Relaxed structures: GeHfO4

In GeHfO4, one Hf atom in 4 was replaced by Ga, Ag or In. All runs used one cell of 24 atoms, in which the atoms and the lattice relaxed.

GeHfO4 (F-43m), relaxed in PBEsol:
{"group": "F-43m", "cell": {"a": 8.463}, "sites": [["Ge", "4c", 0.25, 0.25, 0.25], ["Hf", "4b", 0, 0, 0.5], ["O", "16e", 0.1313, 0.1313, 0.3687]]}

Ga substituting for Hf in GeHfO4 (F-43m), 1 in 4, spin-polarized, relaxed in PBEsol:
{"group": "R3", "cell": {"a": 11.427, "c": 14.521}, "sites": [["Ga", "3a", 0, 0, 0.5032], ["Ge", "3a", 0, 0, 0.2577], ["Ge", "9b", 0.0132, 0.5101, 0.2465], ["Hf", "9b", 0.0018, 0.4977, 0.499], ["O", "3a", 0, 0, 0.377], ["O", "9b", 0.0082, 0.505, 0.3665], ["O", "9b", 0.0269, 0.8628, 0.5417], ["O", "9b", 0.0474, 0.3643, 0.5393], ["O", "9b", 0.1243, 0.6768, 0.544], ["O", "9b", 0.1591, 0.1145, 0.214]]}

In substituting for Hf in GeHfO4 (F-43m), 1 in 4, spin-polarized, relaxed in PBEsol:
24
Lattice="-0.0762 -0.0249 8.2596 8.2492 -0.024 -0.0762 -0.024 8.244 -0.0249" pbc="T T T"
Hf 0.179 4.095 0.211
O 5.499 7.332 0.797
O 2.923 0.826 0.913
O 7.217 5.125 1.198
O 1.381 3.15 1.389
Ge 6.014 6.134 1.961
Ge 2.169 1.799 2.155
O 4.634 5.175 2.424
O 0.944 0.805 2.91
O 3.358 2.274 3.34
O 6.779 6.961 3.291
In 4.012 4.081 4.037
Hf 8.012 -0.016 4.128
O 2.372 5.107 4.703
O 6.967 1.381 4.947
O 5.436 3.795 5.446
O 0.803 7.334 5.498
Ge 6.135 2.361 6.131
Ge 1.936 6.123 6.051
O 3.287 6.938 6.79
O 4.957 1.349 6.932
O 7.318 2.819 7.337
O 1.143 5.173 7.283
Hf 4.133 -0.025 8.005
